Relaxed structures: LaPtIn3

In LaPtIn3, one In atom in 15 (9-fold site) was replaced by Sn or Hg. All runs used one cell of 25 atoms, in which the atoms and the lattice relaxed.

LaPtIn3 (I4mm), relaxed in r2SCAN (doubtful: the k-mesh, or the interpolation on it, may be too coarse):
{"group": "I4mm", "cell": {"a": 4.509, "c": 12.205}, "sites": [["In", "2a", 0, 0, 0.5953], ["In", "4b", 0, 0.5, 0.2541], ["La", "2a", 0, 0, 0.9839], ["Pt", "2a", 0, 0, 0.3815]]}

LaPtIn3 (I4mm), relaxed in PBEsol (doubtful: the k-mesh, or the interpolation on it, may be too coarse):
{"group": "I4mm", "cell": {"a": 4.441, "c": 12.243}, "sites": [["In", "2a", 0, 0, 0.596], ["In", "4b", 0, 0.5, 0.2538], ["La", "2a", 0, 0, 0.981], ["Pt", "2a", 0, 0, 0.3842]]}

LaPtIn3 (I4mm), relaxed in r2SCAN+D3(BJ)-ATM (doubtful: the k-mesh, or the interpolation on it, may be too coarse):
{"group": "I4mm", "cell": {"a": 4.499, "c": 12.117}, "sites": [["In", "2a", 0, 0, 0.5952], ["In", "4b", 0, 0.5, 0.2536], ["La", "2a", 0, 0, 0.9858], ["Pt", "2a", 0, 0, 0.3806]]}

LaPtIn3 (I4mm), relaxed in HSE06 (doubtful: the k-mesh, or the interpolation on it, may be too coarse):
{"group": "I4mm", "cell": {"a": 4.508, "c": 12.201}, "sites": [["In", "2a", 0, 0, 0.5946], ["In", "4b", 0, 0.5, 0.2543], ["La", "2a", 0, 0, 0.9848], ["Pt", "2a", 0, 0, 0.3809]]}

LaPtIn3 (I4mm), relaxed in HSE12s (doubtful: it relaxed to a cell whose proportions differ from the given one's by over 8%):
{"group": "I4mm", "cell": {"a": 4.637, "c": 11.601}, "sites": [["In", "2a", 0, 0, 0.5913], ["In", "4b", 0, 0.5, 0.2544], ["La", "2a", 0, 0, 0.0005], ["Pt", "2a", 0, 0, 0.3684]]}

Sn substituting for In (9-fold site) in LaPtIn3 (I4mm), 1 in 15, relaxed in r2SCAN (doubtful: the k-mesh, or the interpolation on it, may be too coarse):
{"group": "I4", "cell": {"a": 10.24, "c": 11.886}, "sites": [["In", "4b", 0, 0.5, 0.0528], ["In", "8c", 0.0992, 0.8001, 0.0529], ["In", "8c", 0.1003, 0.2999, 0.8921], ["In", "8c", 0.1003, 0.7987, 0.5556], ["La", "2a", 0, 0, 0.7946], ["La", "8c", 0.0989, 0.2999, 0.296], ["Pt", "2a", 0, 0, 0.174], ["Pt", "8c", 0.1006, 0.3005, 0.6734], ["Sn", "2a", 0, 0, 0.3905]]}

Sn substituting for In (9-fold site) in LaPtIn3 (I4mm), 1 in 15, relaxed in PBEsol (doubtful: the k-mesh, or the interpolation on it, may be too coarse):
{"group": "I4", "cell": {"a": 10.125, "c": 11.83}, "sites": [["In", "4b", 0, 0.5, 0.052], ["In", "8c", 0.0991, 0.7999, 0.0528], ["In", "8c", 0.1004, 0.2996, 0.8928], ["In", "8c", 0.1006, 0.7989, 0.5548], ["La", "2a", 0, 0, 0.793], ["La", "8c", 0.0989, 0.3002, 0.2951], ["Pt", "2a", 0, 0, 0.1752], ["Pt", "8c", 0.1, 0.3006, 0.6748], ["Sn", "2a", 0, 0, 0.3911]]}

Sn substituting for In (9-fold site) in LaPtIn3 (I4mm), 1 in 15, relaxed in r2SCAN+D3(BJ)-ATM (doubtful: the k-mesh, or the interpolation on it, may be too coarse):
{"group": "I4", "cell": {"a": 10.189, "c": 11.857}, "sites": [["In", "4b", 0, 0.5, 0.0524], ["In", "8c", 0.0991, 0.8001, 0.0526], ["In", "8c", 0.1004, 0.2998, 0.8925], ["In", "8c", 0.1004, 0.7988, 0.5553], ["La", "2a", 0, 0, 0.7943], ["La", "8c", 0.099, 0.3001, 0.2955], ["Pt", "2a", 0, 0, 0.1746], ["Pt", "8c", 0.1005, 0.3006, 0.674], ["Sn", "2a", 0, 0, 0.391]]}

Sn substituting for In (9-fold site) in LaPtIn3 (I4mm), 1 in 15, relaxed in HSE06 (doubtful: the k-mesh, or the interpolation on it, may be too coarse):
{"group": "I4", "cell": {"a": 10.254, "c": 11.839}, "sites": [["In", "4b", 0, 0.5, 0.0533], ["In", "8c", 0.0992, 0.8004, 0.0531], ["In", "8c", 0.0999, 0.3001, 0.8907], ["In", "8c", 0.1001, 0.7988, 0.5556], ["La", "2a", 0, 0, 0.7967], ["La", "8c", 0.0988, 0.2992, 0.2988], ["Pt", "2a", 0, 0, 0.173], ["Pt", "8c", 0.1008, 0.3003, 0.6715], ["Sn", "2a", 0, 0, 0.3896]]}

Sn substituting for In (9-fold site) in LaPtIn3 (I4mm), 1 in 15, relaxed in HSE12s (doubtful: the k-mesh, or the interpolation on it, may be too coarse):
{"group": "I4", "cell": {"a": 10.39, "c": 11.568}, "sites": [["In", "4b", 0, 0.5, 0.0547], ["In", "8c", 0.0995, 0.7988, 0.5563], ["In", "8c", 0.0995, 0.8006, 0.0529], ["In", "8c", 0.0997, 0.301, 0.8897], ["La", "2a", 0, 0, 0.8035], ["La", "8c", 0.0992, 0.2981, 0.3037], ["Pt", "2a", 0, 0, 0.1676], ["Pt", "8c", 0.1017, 0.3003, 0.6663], ["Sn", "2a", 0, 0, 0.3887]]}

Hg substituting for In (9-fold site) in LaPtIn3 (I4mm), 1 in 15, relaxed in r2SCAN:
{"group": "I4", "cell": {"a": 10.089, "c": 12.153}, "sites": [["Hg", "2a", 0, 0, 0.3997], ["In", "4b", 0, 0.5, 0.0588], ["In", "8c", 0.0973, 0.3032, 0.8948], ["In", "8c", 0.0974, 0.7991, 0.5534], ["In", "8c", 0.1013, 0.8009, 0.0511], ["La", "2a", 0, 0, 0.786], ["La", "8c", 0.0997, 0.2927, 0.2858], ["Pt", "2a", 0, 0, 0.1783], ["Pt", "8c", 0.1044, 0.298, 0.6805]]}

Hg substituting for In (9-fold site) in LaPtIn3 (I4mm), 1 in 15, relaxed in PBEsol:
{"group": "I4", "cell": {"a": 9.903, "c": 12.27}, "sites": [["Hg", "2a", 0, 0, 0.3992], ["In", "4b", 0, 0.5, 0.0599], ["In", "8c", 0.0966, 0.3047, 0.8959], ["In", "8c", 0.0966, 0.7992, 0.553], ["In", "8c", 0.1018, 0.8008, 0.0505], ["La", "2a", 0, 0, 0.7824], ["La", "8c", 0.1003, 0.2922, 0.2811], ["Pt", "2a", 0, 0, 0.1818], ["Pt", "8c", 0.1054, 0.2973, 0.6847]]}

Hg substituting for In (9-fold site) in LaPtIn3 (I4mm), 1 in 15, relaxed in r2SCAN+D3(BJ)-ATM:
{"group": "I4", "cell": {"a": 10.021, "c": 12.166}, "sites": [["Hg", "2a", 0, 0, 0.3995], ["In", "4b", 0, 0.5, 0.0583], ["In", "8c", 0.0973, 0.3034, 0.8952], ["In", "8c", 0.0973, 0.7993, 0.5531], ["In", "8c", 0.1014, 0.8008, 0.0508], ["La", "2a", 0, 0, 0.7859], ["La", "8c", 0.0998, 0.293, 0.2854], ["Pt", "2a", 0, 0, 0.179], ["Pt", "8c", 0.1044, 0.2981, 0.6816]]}

Hg substituting for In (9-fold site) in LaPtIn3 (I4mm), 1 in 15, relaxed in HSE06:
{"group": "I4", "cell": {"a": 10.096, "c": 12.137}, "sites": [["Hg", "2a", 0, 0, 0.3991], ["In", "4b", 0, 0.5, 0.0581], ["In", "8c", 0.0977, 0.3024, 0.8941], ["In", "8c", 0.0979, 0.7993, 0.5539], ["In", "8c", 0.1012, 0.8008, 0.0519], ["La", "2a", 0, 0, 0.7871], ["La", "8c", 0.0995, 0.2937, 0.2866], ["Pt", "2a", 0, 0, 0.1777], ["Pt", "8c", 0.1036, 0.2985, 0.6797]]}

Hg substituting for In (9-fold site) in LaPtIn3 (I4mm), 1 in 15, relaxed in HSE12s:
{"group": "I4", "cell": {"a": 10.128, "c": 12.073}, "sites": [["Hg", "2a", 0, 0, 0.3987], ["In", "4b", 0, 0.5, 0.0576], ["In", "8c", 0.098, 0.3021, 0.8934], ["In", "8c", 0.0981, 0.7994, 0.5541], ["In", "8c", 0.1011, 0.8007, 0.0523], ["La", "2a", 0, 0, 0.7889], ["La", "8c", 0.0994, 0.2944, 0.2885], ["Pt", "2a", 0, 0, 0.1761], ["Pt", "8c", 0.1032, 0.2988, 0.6781]]}
